Relaxed structures: ZnGeAs2

In ZnGeAs2, a fraction x of the Zn atoms was replaced by Mg. Every composition used one cell of 16 atoms with 4 of these sites, and the atoms and the lattice relaxed.

ZnGeAs2 (Pna21), relaxed in HSE06 (our DFT code):
{"group": "Pna2_1", "cell": {"a": 6.899, "b": 8.025, "c": 6.589}, "sites": [["As", "4a", 0.0762, 0.6243, 0.3721], ["As", "4a", 0.0891, 0.1251, 0.377], ["Ge", "4a", 0.0771, 0.6266, 0.9998], ["Zn", "4a", 0.0891, 0.124, 0.0011]]}

ZnGeAs2 (Pna21), relaxed in SG4 (VASP):
{"group": "Pna2_1", "cell": {"a": 6.852, "b": 7.955, "c": 6.539}, "sites": [["As", "4a", 0.0777, 0.6265, 0.3743], ["As", "4a", 0.0873, 0.1224, 0.3747], ["Ge", "4a", 0.0778, 0.6269, 0.9997], ["Zn", "4a", 0.0894, 0.1241, 0.0013]]}

ZnGeAs2 (Pna21), relaxed in r2SCAN+rVV10 (our DFT code):
{"group": "Pna2_1", "cell": {"a": 6.845, "b": 7.952, "c": 6.545}, "sites": [["As", "4a", 0.0777, 0.6257, 0.3735], ["As", "4a", 0.0877, 0.1234, 0.3751], ["Ge", "4a", 0.0778, 0.6266, 0], ["Zn", "4a", 0.0887, 0.1242, 0.0014]]}

ZnGeAs2 (Pna21), relaxed in HISS (our DFT code):
{"group": "Pna2_1", "cell": {"a": 6.849, "b": 7.968, "c": 6.545}, "sites": [["As", "4a", 0.0762, 0.6239, 0.3717], ["As", "4a", 0.0893, 0.1256, 0.3773], ["Ge", "4a", 0.0771, 0.6266, 0.9999], ["Zn", "4a", 0.0886, 0.1241, 0.0011]]}

MgZn3Ge4As8 (P1), relaxed in HISS (our DFT code):
16
Lattice="6.892 0.0019 0.003 0.0022 8.0512 0.0024 0.0028 0.002 6.5862" pbc="T T T"
Mg 0.616 0.993 0.002
Zn 4.055 3.05 0.014
As 0.529 5.03 2.436
As 3.968 7.054 2.441
As 4.062 3.021 2.484
As 0.622 1.032 2.589
Ge 2.944 1.022 3.299
Ge 6.354 3.043 3.302
Zn 2.834 5.029 3.298
Zn 6.273 7.04 3.3
As 3.039 0.984 5.722
As 6.336 3.102 5.726
As 2.808 5.032 5.775
As 6.238 6.969 5.765
Ge 0.523 5.046 6.581
Ge 3.978 6.996 6.584

MgZnGe2As4 (Pc), relaxed in PBEsol (our DFT code):
{"group": "Pc", "cell": {"a": 6.645, "b": 6.957, "c": 10.495, "beta": 129.19}, "sites": [["As", "2a", 0.016, 0.158, 0.6241], ["As", "2a", 0.2377, 0.3438, 0.3677], ["As", "2a", 0.4937, 0.1911, 0.1257], ["As", "2a", 0.752, 0.3331, 0.8827], ["Ge", "2a", 0.1261, 0.1789, 0.1267], ["Ge", "2a", 0.3728, 0.3291, 0.8726], ["Mg", "2a", 0.6235, 0.1587, 0.6233], ["Zn", "2a", 0.8782, 0.3407, 0.3772]]}

MgZnGe2As4 (Pc), relaxed in r2SCAN (our DFT code):
{"group": "Pc", "cell": {"a": 6.659, "b": 6.964, "c": 10.524, "beta": 129.19}, "sites": [["As", "2a", 0.0166, 0.1575, 0.6253], ["As", "2a", 0.2388, 0.3441, 0.367], ["As", "2a", 0.492, 0.1898, 0.1244], ["As", "2a", 0.7519, 0.3317, 0.8834], ["Ge", "2a", 0.1263, 0.1787, 0.1266], ["Ge", "2a", 0.3731, 0.3287, 0.8729], ["Mg", "2a", 0.6235, 0.1599, 0.6235], ["Zn", "2a", 0.8778, 0.3406, 0.3768]]}

MgZnGe2As4 (Pc), relaxed in SG4 (VASP):
{"group": "Pc", "cell": {"a": 6.633, "b": 6.945, "c": 10.482, "beta": 129.15}, "sites": [["As", "2a", 0.016, 0.1579, 0.6242], ["As", "2a", 0.2382, 0.344, 0.3678], ["As", "2a", 0.4935, 0.1917, 0.1255], ["As", "2a", 0.752, 0.3322, 0.8828], ["Ge", "2a", 0.1263, 0.1788, 0.1269], ["Ge", "2a", 0.3726, 0.3287, 0.8723], ["Mg", "2a", 0.6231, 0.1583, 0.6232], ["Zn", "2a", 0.8783, 0.341, 0.3774]]}

MgZnGe2As4 (Pc), relaxed in r2SCAN+rVV10 (our DFT code):
{"group": "Pc", "cell": {"a": 6.638, "b": 6.938, "c": 10.486, "beta": 129.21}, "sites": [["As", "2a", 0.0162, 0.1576, 0.6251], ["As", "2a", 0.2386, 0.344, 0.3672], ["As", "2a", 0.4923, 0.1899, 0.1246], ["As", "2a", 0.7518, 0.332, 0.8832], ["Ge", "2a", 0.1264, 0.1787, 0.1266], ["Ge", "2a", 0.3731, 0.3287, 0.8728], ["Mg", "2a", 0.6236, 0.1598, 0.6235], ["Zn", "2a", 0.8781, 0.3403, 0.377]]}

MgZnGe2As4 (Pc), relaxed in HISS (our DFT code):
{"group": "Pc", "cell": {"a": 6.63, "b": 6.932, "c": 10.491, "beta": 129.15}, "sites": [["As", "2a", 0.0195, 0.1561, 0.6272], ["As", "2a", 0.2394, 0.3456, 0.3655], ["As", "2a", 0.4892, 0.1898, 0.1227], ["As", "2a", 0.7517, 0.3303, 0.8848], ["Ge", "2a", 0.1264, 0.1791, 0.1266], ["Ge", "2a", 0.373, 0.3276, 0.8729], ["Mg", "2a", 0.6232, 0.1609, 0.6235], ["Zn", "2a", 0.8776, 0.34, 0.3767]]}

Mg3ZnGe4As8 (P1), relaxed in PBEsol (our DFT code):
16
Lattice="6.9862 -0.0025 -0.0078 -0.0028 8.2543 -0.0016 -0.0074 -0.0013 6.6812" pbc="T T T"
Zn 0.646 1.017 -0.001
Ge 0.524 5.181 0.004
Ge 4.007 7.257 0.001
As 0.415 5.071 2.442
As 3.923 7.29 2.439
As 0.677 1.083 2.463
As 4.175 2.999 2.593
Ge 2.95 1.043 3.335
Ge 6.49 3.024 3.326
Mg 2.84 5.115 3.328
Mg 6.344 7.26 3.33
As 2.915 0.98 5.792
As 6.585 3.087 5.783
As 2.835 5.257 5.931
As 6.348 7.234 5.943
Mg 4.134 3.108 6.666

Mg3ZnGe4As8 (P1), relaxed in r2SCAN (our DFT code):
16
Lattice="6.9941 -0.0024 -0.0062 -0.0027 8.2644 -0.0009 -0.0059 -0.0007 6.6954" pbc="T T T"
Zn 0.644 1.02 0
Ge 0.522 5.184 0.005
Ge 4.007 7.259 0.003
As 0.43 5.075 2.444
As 3.937 7.307 2.442
As 0.679 1.092 2.482
As 4.179 3.004 2.599
Ge 2.957 1.045 3.342
Ge 6.495 3.038 3.335
Mg 2.855 5.132 3.339
Mg 6.36 7.263 3.337
As 2.928 0.972 5.8
As 6.58 3.101 5.794
As 2.834 5.261 5.945
As 6.348 7.231 5.953
Mg 4.13 3.107 6.685

Mg3ZnGe4As8 (P1), relaxed in HISS (our DFT code):
16
Lattice="6.9611 -0.0031 -0.0051 -0.0036 8.2401 -0.0005 -0.0048 -0.0004 6.6646" pbc="T T T"
Zn 0.635 1.019 0.001
Ge 0.51 5.169 0.004
Ge 3.981 7.233 0.004
As 0.429 5.051 2.425
As 3.919 7.296 2.424
As 0.685 1.103 2.486
As 4.169 2.985 2.595
Ge 2.95 1.042 3.328
Ge 6.469 3.032 3.322
Mg 2.85 5.118 3.323
Mg 6.338 7.24 3.322
As 2.923 0.956 5.765
As 6.548 3.106 5.76
As 2.808 5.255 5.926
As 6.305 7.193 5.936
Mg 4.103 3.097 6.652

MgGeAs2 (Pna21), relaxed in HSE06 (our DFT code):
{"group": "Pna2_1", "cell": {"a": 7.028, "b": 8.384, "c": 6.735}, "sites": [["As", "4a", 0.0621, 0.6151, 0.3634], ["As", "4a", 0.0979, 0.1363, 0.388], ["Ge", "4a", 0.0721, 0.6269, 0.0003], ["Mg", "4a", 0.0909, 0.1214, 0.9982]]}

MgGeAs2 (Pna21), relaxed in SG4 (VASP):
{"group": "Pna2_1", "cell": {"a": 6.988, "b": 8.383, "c": 6.7}, "sites": [["As", "4a", 0.0585, 0.6164, 0.3647], ["As", "4a", 0.0962, 0.1368, 0.3873], ["Ge", "4a", 0.0731, 0.6267, 0.0008], ["Mg", "4a", 0.0929, 0.1195, 0.9973]]}

MgGeAs2 (Pna21), relaxed in r2SCAN+rVV10 (our DFT code):
{"group": "Pna2_1", "cell": {"a": 6.992, "b": 8.352, "c": 6.712}, "sites": [["As", "4a", 0.0615, 0.6155, 0.3638], ["As", "4a", 0.0969, 0.136, 0.3873], ["Ge", "4a", 0.0726, 0.6268, 0.0006], ["Mg", "4a", 0.0912, 0.1212, 0.9983]]}

MgGeAs2 (Pna21), relaxed in HISS (our DFT code):
{"group": "Pna2_1", "cell": {"a": 6.985, "b": 8.347, "c": 6.701}, "sites": [["As", "4a", 0.0621, 0.6141, 0.3625], ["As", "4a", 0.0989, 0.1373, 0.3888], ["Ge", "4a", 0.0715, 0.6268, 0.0004], ["Mg", "4a", 0.0899, 0.1216, 0.9982]]}
